Relaxed structures: Fe5Co2

The amount of Pt in strained Fe5Co2 was varied, by putting it in place of one Co atom in cells of 28 and 14 atoms. In each cell the atoms and the lattice normal to the strained plane relaxed.

Fe5Co2 (Fmmm), under +1.2% of biaxial strain in the (001) plane ({110} on the underlying cubic axes), spin-polarized, relaxed in PBE:
{"group": "Fmmm", "cell": {"a": 2.871, "b": 4.078, "c": 27.911}, "sites": [["Co", "8i", 0, 0, 0.0711], ["Fe", "4b", 0, 0, 0.5], ["Fe", "8i", 0, 0, 0.214], ["Fe", "8i", 0, 0, 0.3578]]}

Pt substituting for Co in Fe5Co2 (Fmmm), under +1.2% of biaxial strain in the (001) plane ({110} on the underlying cubic axes), 12.5% Pt, spin-polarized, relaxed in PBE:
28
Lattice="1.6815 -4.6952 0.0009 -4.9872 0 -0.0009 1.6648 -1.1721 -14.091" pbc="T T T"
Fe 1.663 -4.682 -14.068
Fe -1.639 -2.358 -14.069
Fe -0.843 -4.734 -14.012
Fe 0.867 -2.305 -14.012
Co -2.482 -3.52 -12.064
Co 0.012 -3.52 -12.064
Co -0.829 -1.172 -12.064
Co -3.322 -1.172 -12.046
Fe -0.813 -4.692 -10.07
Fe 1.68 -4.695 -10.079
Fe -1.657 -2.345 -10.081
Fe 0.837 -2.348 -10.07
Fe -2.48 -3.518 -8.074
Fe 0.013 -3.521 -8.068
Fe -3.322 -1.172 -8.07
Fe -0.829 -1.174 -8.074
Fe -0.813 -4.695 -6.052
Fe 1.681 -4.695 -6.074
Fe -1.654 -2.347 -6.057
Fe 0.84 -2.347 -6.052
Fe -2.507 -3.56 -4.084
Fe -0.799 -1.135 -4.084
Fe 0.002 -3.513 -4.028
Fe -3.308 -1.183 -4.029
Co -0.812 -4.696 -1.999
Co 1.681 -4.695 -2.003
Pt -1.653 -2.348 -2.006
Co 0.841 -2.347 -1.999

Pt substituting for Co in Fe5Co2 (Fmmm), under +1.2% of biaxial strain in the (001) plane ({110} on the underlying cubic axes), 25% Pt, spin-polarized, relaxed in PBE:
14
Lattice="1.6529 2.3476 0 3.3344 -2.3476 0 -1.6672 1.1738 -14.2193" pbc="T T T"
Fe 0 0 -14.172
Fe 2.494 0 -14.066
Co 1.667 -1.174 -12.132
Co 0.826 1.174 -12.148
Fe 0 0 -10.165
Fe 2.494 0 -10.147
Fe 0.826 1.174 -8.157
Fe 1.667 -1.174 -8.15
Fe 0 0 -6.156
Fe 2.494 0 -6.133
Fe 0.826 1.174 -4.195
Fe 1.667 -1.174 -4.093
Pt 0 0 -2.028
Co 2.494 0 -2.011
